Orthorhombic Pt2GePb from first principles

This crystal was derived from Pt2GeSi (Pmn21; itself made from PtSi by substitution) by replacing Si by Pb.

How was it computed?
VASP relaxed the cell in PBE, with PBE PAW potentials (Ge_d, Pt, Pb_d), a 500 eV cutoff, Gaussian smearing of 0.1 eV. A copy was also relaxed with the machine-learned potential PET-OMat-S.

Computing times, on virtual CPUs of a shared server
Method | k-points | One run
PBE (VASP) | 11×7×7 | 3.5 min on 2 CPUs
r2SCAN+rVV10 (VASP) | 11×7×7 | 8.4 min on 4 CPUs
PET-OMat-S | n/a | under 1 s on 1 CPU
One run is the wall time to compute the 8-atom cell from scratch, at fixed geometry with those k-points, plus any analysis of its bands, orbitals and charges, which differs between methods.

The density of states is a broadened average over interpolated bands, and can be 20% or more from the value at the Fermi level itself.

Where are the atoms?
{"space_group": "Pmn21 (No. 31)", "abc_angstrom": [3.731, 6.661, 6.266], "angles": [90, 90, 90], "sites": [["Pb", "2a", 0, 0.455, 0.0868], ["Ge", "2a", 0, 0.9356, 0.414], ["Pt", "2a", 0, 0.8013, 0.81], ["Pt", "2a", 0, 0.2175, 0.6893]]}

What is known of its stability?
At 0 K, PET-OMat-S finds no imaginary vibration in a supercell of 64 atoms.

What does the calculation predict?
Formation energy (eV/atom): PBE gives −0.298, PET-OMat-S gives −0.312
Volume per atom (Å³): PBE gives 19.47, PET-OMat-S gives 19.43
Bulk modulus (GPa): PET-OMat-S gives 106
Density of states at E_F (states/eV per atom): PBE gives 0.38

It has no band gap in PBE.